Relaxed structures: FeCo2Ni4Cu

In FeCo2Ni4Cu, every Cu atom was replaced by Zn, Ag or Au. Each began in the structure of FeCo2Ni4Cu, and the atoms and the lattice relaxed within its symmetry.

FeCo2Ni4Au (Pmm2), held on the lattice of FeCo2Ni4Cu, spin-polarized, relaxed in PBEsol (VASP):
{"group": "Pmm2", "cell": {"a": 3.497, "b": 3.519, "c": 6.877}, "sites": [["Au", "1a", 0, 0, 0.5006], ["Co", "1b", 0, 0.5, 0.2375], ["Co", "1d", 0.5, 0.5, 0.4948], ["Fe", "1a", 0, 0, 0.002], ["Ni", "1b", 0, 0.5, 0.7639], ["Ni", "1c", 0.5, 0, 0.2365], ["Ni", "1c", 0.5, 0, 0.7639], ["Ni", "1d", 0.5, 0.5, 0.0009]]}
